Hg4SnSe4Te (R3m)

Hg4SnSe4Te was derived from Cd4SnSe4Te (R3m; itself made from Pb4SnS4Te by substitution) by replacing Cd by Hg.

Method
The geometry is from PBE (VASP, 450 eV cutoff) under symmetry constraints. Values from the machine-learned potential PET-OMat-S follow a separate relaxation.

Computing times, on virtual CPUs of a shared server
Method | k-points | One run
PBE (VASP) | 9×9×9 | 6 min on 2 CPUs
r2SCAN (VASP) | 9×9×9 | 10 min on 12 CPUs
PET-OMat-S | n/a | under 1 s on 1 CPU
One run is the wall time to compute the 10-atom cell from scratch, at fixed geometry with those k-points, plus any analysis of its bands, orbitals and charges, which differs between methods.

A machine-learned potential finds that this structure, once disturbed, distorts and gains at least 74 meV per atom. The density of states is a broadened average over interpolated bands, and can be 20% or more from the value at the Fermi level itself.

Structure
The crystal is trigonal (R3m). Its primitive cell in JSON:
{"lattice_angstrom": [[-4.1945, 0.0, 0.0], [2.0972, -3.6325, 0.0], [2.0972, 1.2108, 17.0755]], "species": ["Se", "Se", "Se", "Se", "Hg", "Hg", "Hg", "Hg", "Sn", "Te"], "fractional": [[0.4032, 0.7016, 0.1048], [0.2015, 0.1008, 0.3023], [0.9997, 0.4998, 0.4995], [0.7967, 0.8984, 0.6951], [0.0129, 0.0065, 0.0194], [0.806, 0.403, 0.2089], [0.5974, 0.7987, 0.3961], [0.3897, 0.1948, 0.5845], [0.1936, 0.5968, 0.7904], [0.5992, 0.2996, 0.8988]]}

Stability
At 0 K, PET-OMat-S finds it unstable, with imaginary vibration at the zone centre (down to 61i cm⁻¹).

Properties
Property | PBE | PET-OMat-S
Formation energy (eV/atom) | −0.120 | −0.106
Volume per atom (Å³) | 26.02 | 26.07
Density of states at E_F (states/eV per atom) | 0.31 | n/a

It has no band gap in PBE. With 12×12×12 k-points in place of 9×9×9, PBE gives a density of states at E_F of 0.25 states/eV per atom. Local-orbital PBEsol in the program SIESTA disagrees on the formation energy, giving −0.285 eV/atom.